Relaxed structures: Sc2TaNbO8

In Sc2TaNbO8, a fraction x of the Sc atoms was replaced by Al. Every composition used one cell of 12 atoms with 2 of these sites, and the atoms and the lattice relaxed.

Sc2TaNbO8 (P2), relaxed in PBEsol (Quantum ESPRESSO):
{"group": "P2", "cell": {"a": 4.797, "b": 5.657, "c": 5.077, "beta": 91.28}, "sites": [["Nb", "1a", 0, 0.1823, 0], ["O", "2e", 0.2175, 0.1052, 0.6856], ["O", "2e", 0.2188, 0.8929, 0.1865], ["O", "2e", 0.2642, 0.6134, 0.6569], ["O", "2e", 0.2655, 0.3851, 0.1564], ["Sc", "1c", 0.5, 0.6816, 0], ["Sc", "1d", 0.5, 0.3219, 0.5], ["Ta", "1b", 0, 0.8209, 0.5]]}
